Crystal record: TaWMo2 (Cmm2)

TaWMo2 was derived from TiWMo2 (Cmm2; itself made from W by substitution) by replacing Ti by Ta.

Method
Quantum ESPRESSO relaxed the cell in PBEsol, with GBRV 1.5 ultrasoft PBEsol pseudopotentials, cutoffs of 50 Ry for the orbitals and 400 Ry for the density, and Gaussian smearing of 0.1 eV. A copy was also relaxed with the machine-learned potential MACE-MPA-0 and PBE (VASP).

Computing times, on virtual CPUs of a shared server
Method | k-points | One run
PBEsol (Quantum ESPRESSO) | 14×14×4 | 84 s on 8 CPUs
PBE (VASP) | 14×14×4 | not given
r2SCAN (GPAW) | 14×14×4 | not given
MACE-MPA-0 | n/a | under 1 s on 1 CPU
One run is the wall time to compute the 4-atom cell from scratch, at fixed geometry with those k-points, plus any analysis of its bands, orbitals and charges, which differs between methods.

The density of states is a broadened average over interpolated bands, and can be 20% or more from the value at the Fermi level itself. The Fermi velocity is from interpolated bands, which at times puts it 10 to 20% too low.

Properties
Property | PBEsol | MACE-MPA-0 | PBE
Formation energy (eV/atom) | −0.068 | −0.073 | −0.060
Volume per atom (Å³) | 15.88 | 16.42 | 16.36
Bulk modulus (GPa) | n/a | 321 | n/a
Density of states at E_F (states/eV per atom) | 0.44 | n/a | 0.45
Mean Fermi velocity (10⁵ m/s) | 7.1 | n/a | 6.9

It has no band gap in PBEsol.

Stability
At 0 K, MACE-MPA-0 finds no imaginary vibration in a supercell of 64 atoms.

Structure
The crystal is orthorhombic (Cmm2). Its primitive cell in fractional coordinates:
a, b, c = 2.751, 2.751, 8.927 Å; α, β, γ = 90°, 90°, 109.82°
Ta 0.5 0.5 0.7488
Mo 0 0 0.4942
Mo 0.5 0.5 0.2511
W 0 0 0.0059